Relaxed structures: Au2ZnSnTe4

In Au2ZnSnTe4, one Sn atom in 4 was replaced by Al, In or Bi. All runs used one cell of 32 atoms, in which the atoms and the lattice relaxed.

Al substituting for Sn in Au2ZnSnTe4 (I-42m), 1 in 4, relaxed in PBEsol (VASP):
{"group": "I-4m2", "cell": {"a": 8.803, "c": 25.095}, "sites": [["Al", "2a", 0, 0, 0], ["Au", "16j", 0.2459, 0.2495, 0.8765], ["Sn", "2b", 0, 0, 0.5], ["Sn", "2c", 0, 0.5, 0.25], ["Sn", "2d", 0, 0.5, 0.75], ["Te", "8i", 0, 0.237, 0.1853], ["Te", "8i", 0, 0.2389, 0.6844], ["Te", "8i", 0, 0.2499, 0.9401], ["Te", "8i", 0, 0.2628, 0.4356], ["Zn", "4e", 0, 0, 0.2509], ["Zn", "4f", 0, 0.5, 0.5016]]}

In substituting for Sn in Au2ZnSnTe4 (I-42m), 1 in 4, relaxed in PBEsol (VASP):
{"group": "I-4m2", "cell": {"a": 8.851, "c": 25.127}, "sites": [["Au", "16j", 0.2482, 0.2507, 0.6246], ["In", "2a", 0, 0, 0], ["Sn", "2b", 0, 0, 0.5], ["Sn", "2c", 0, 0.5, 0.25], ["Sn", "2d", 0, 0.5, 0.75], ["Te", "8i", 0, 0.236, 0.6861], ["Te", "8i", 0, 0.239, 0.1845], ["Te", "8i", 0, 0.2612, 0.9362], ["Te", "8i", 0, 0.2626, 0.4357], ["Zn", "4e", 0, 0, 0.2486], ["Zn", "4f", 0, 0.5, 0.5016]]}

Bi substituting for Sn in Au2ZnSnTe4 (I-42m), 1 in 4, relaxed in PBEsol (VASP):
{"group": "I-4m2", "cell": {"a": 8.91, "c": 25.126}, "sites": [["Au", "16j", 0.2477, 0.248, 0.3742], ["Bi", "2a", 0, 0, 0], ["Sn", "2b", 0, 0, 0.5], ["Sn", "2c", 0, 0.5, 0.25], ["Sn", "2d", 0, 0.5, 0.75], ["Te", "8i", 0, 0.2343, 0.6873], ["Te", "8i", 0, 0.2394, 0.1844], ["Te", "8i", 0, 0.2617, 0.4354], ["Te", "8i", 0, 0.2757, 0.9323], ["Zn", "4e", 0, 0, 0.2475], ["Zn", "4f", 0, 0.5, 0.0001]]}
